Orthorhombic HfZr4C2N3 from first principles

HfZr4C2N3 was built from HfTi4C2N3 (Imm2; itself made from TiN by substitution) by replacing Ti by Zr.

PBE: plane-wave DFT (Quantum ESPRESSO), gave the structure
PET-OMAD-S: machine-learned potential, relaxed for itself

Computing times, on virtual CPUs of a shared server
Method | k-points | One run
PBE (Quantum ESPRESSO) | 11×11×11 | 3.4 min on 16 CPUs
PET-OMAD-S | n/a | under 1 s on 1 CPU
One run is the wall time to compute the 10-atom cell from scratch, at fixed geometry with those k-points, plus any analysis of its bands, orbitals and charges, which differs between methods.

The density of states is a broadened average over interpolated bands, and can be 20% or more from the value at the Fermi level itself. The formation energy's elemental references include diamond-cubic C.

The crystal is orthorhombic (Imm2). Its primitive cell in JSON:
{"lattice_angstrom": [[-3.2772, 0.0, 0.0], [0.0, -4.624, 0.0], [1.6386, 2.312, 8.1912]], "species": ["C", "C", "N", "N", "N", "Zr", "Zr", "Zr", "Zr", "Hf"], "fractional": [[0.9963, 0.4963, 0.9926], [0.2019, 0.7019, 0.4037], [0.6, 0.1, 0.2], [0.8015, 0.3015, 0.603], [0.4005, 0.9005, 0.8009], [0.0014, 0.0014, 0.0028], [0.6, 0.6, 0.2001], [0.1986, 0.1986, 0.3973], [0.7986, 0.7986, 0.5972], [0.4012, 0.4012, 0.8025]]}

Property | Method and value
Formation energy (eV/atom) | PBE gives −1.479, PET-OMAD-S gives −1.618
Volume per atom (Å³) | PBE gives 12.41, PET-OMAD-S gives 12.07
Bulk modulus (GPa) | PET-OMAD-S gives 231
Density of states at E_F (states/eV per atom) | PBE gives 0.26

It has no band gap in PBE, and the states at the Fermi level are mainly Zr d.

At 0 K, PET-OMAD-S finds no imaginary vibration in a supercell of 80 atoms.